Relaxed structures: ScZr2CN2

The amount of Nb in ScZr2CN2 was varied, by putting it in place of one Zr atom (next to 3 C and 3 N) in cells of 24 and 12 atoms. In each cell the atoms and the lattice relaxed.

Nb substituting for Zr (next to 3 C and 3 N) in ScZr2CN2 (P3m1), 12.5% Nb, relaxed in PBEsol (Quantum ESPRESSO):
{"group": "P3m1", "cell": {"a": 6.449, "c": 7.88}, "sites": [["C", "1c", "2/3", "1/3", 0.665], ["C", "3d", 0.1621, 0.3243, 0.6625], ["N", "1a", 0, 0, 0.0068], ["N", "1b", "1/3", "2/3", 0.3277], ["N", "3d", 0.0002, 0.5001, 0.0058], ["N", "3d", 0.3312, 0.1656, 0.3299], ["Nb", "1a", 0, 0, 0.515], ["Sc", "1b", "1/3", "2/3", 0.8308], ["Sc", "3d", 0.3334, 0.1667, 0.8333], ["Zr", "1c", "2/3", "1/3", 0.1617], ["Zr", "3d", 0.1663, 0.3326, 0.164], ["Zr", "3d", 0.5011, 0.0022, 0.5023]]}

Nb substituting for Zr (next to 3 C and 3 N) in ScZr2CN2 (P3m1), 25% Nb, relaxed in PBEsol (Quantum ESPRESSO):
12
Lattice="1.6066 -2.7828 0 -3.2133 0 0 0 0 -15.6677" pbc="T T T"
Sc 0 -1.855 -14.392
C -1.607 -0.928 -13.069
Zr 0 0 -11.79
N 0 -1.855 -10.375
Zr -1.607 -0.928 -9.079
N 0 0 -7.831
Sc 0 -1.855 -6.452
C -1.607 -0.928 -5.138
Nb 0 0 -3.935
N 0 -1.855 -2.65
Zr -1.607 -0.928 -1.355
N 0 0 -0.105
